Crystal record: DyCr4Fe2Ga6 (Immm)

The starting structure is that of HoFe6Al6 (Immm), with Ho replaced by Dy, the Fe on one of its sites replaced by Cr, and Al replaced by Ga.

Method
VASP relaxed the atoms and the lattice in PBE, with PBE PAW potentials (Cr_pv, Fe_pv, Ga_d, Dy_3), a 520 eV cutoff, Gaussian smearing of 0.1 eV and 6×6×6 k-points along the computed cell's own vectors. The spins are collinear and spin–orbit coupling is left out, so no moment has an orbital part. An atom's moment is the part within a sphere round it, so the atoms' moments needn't add up to the cell's. In a test, such moments on V to Ni lay typically 0.2 to 0.4 μB from measured ordered moments. In a test, a search of spin orders like the one below ended with antiparallel spins for three in four known antiferromagnets, and with parallel ones for seven in eight ferromagnets.

Computing times, on virtual CPUs of a shared server
Method | k-points | Work | Runs | Total CPU time
PBE (VASP) | 6×6×6 | 1 cell of 13 atoms, relaxed | 7 | 7.3 h
A total includes any relaxation, mostly from another method's geometry, and further runs for band edges, spin states, other properties or references, whose cells and meshes can differ.

The 4f electrons of Dy are frozen in the core, as in Dy³⁺, so no computed moment includes theirs. By Hund's rules the free ion has 10 μB, from spin and orbit together, and a crystal's field can lower that. The PBE formation energy is against the pure elements, each relaxed by the same method, and has no fitted corrections. In a test on known compounds, such values lay typically 0.05 eV per atom from measured enthalpies, and over 0.18 in one case of ten. It doesn't show whether the crystal is stable against other compounds.

Results
Net spin moment of the 13-atom cell, without the 4f electrons of Dy: PBE gives 4.82 μB
Formation energy: PBE gives −0.130 eV/atom
Volume: PBE gives 14.66 Å³ per atom

In PBE the state given has parallel spins, and no gap or one of under 0.1 eV. Its spins started with sizes of 3 μB on Cr and 3 μB on Fe. The crystal was first relaxed from a start with parallel spins, and two other patterns of signs were then tried at that geometry. The first state is the one given. The nearest other had antiparallel spins that cancel, and lay 7 meV per atom of Cr or Fe above it. So small a difference leaves the true order open. The relaxation kept the symmetry of the atoms and their starting spins. Any distortions of under 0.02 Å were then averaged out.

Structure
The crystal is orthorhombic (Immm). Its 13-atom cell in extended XYZ format, in Å:
13
Lattice="-2.5039 4.3293 4.3962 2.5039 -4.3293 4.3962 2.5039 4.3293 -4.3962" pbc="T T T"
Cr 1.252 -2.165 2.198
Cr 1.252 2.165 -2.198
Cr 1.252 2.165 2.198
Cr -1.252 2.165 2.198
Fe 0 2.203 4.396
Fe 2.504 2.126 0
Ga 0 0 3.004
Ga 0 0 5.788
Ga 0 2.81 0
Ga 0 5.849 0
Ga 0 4.329 2.764
Ga 2.504 0 1.633
Dy 0 0 0

Spin moments in μB, without the 4f electrons of Dy, in the same order of atoms:
PBE: 0.40 0.40 0.40 0.40 1.82 1.82 −0.04 −0.04 −0.03 −0.03 −0.03 −0.03 −0.14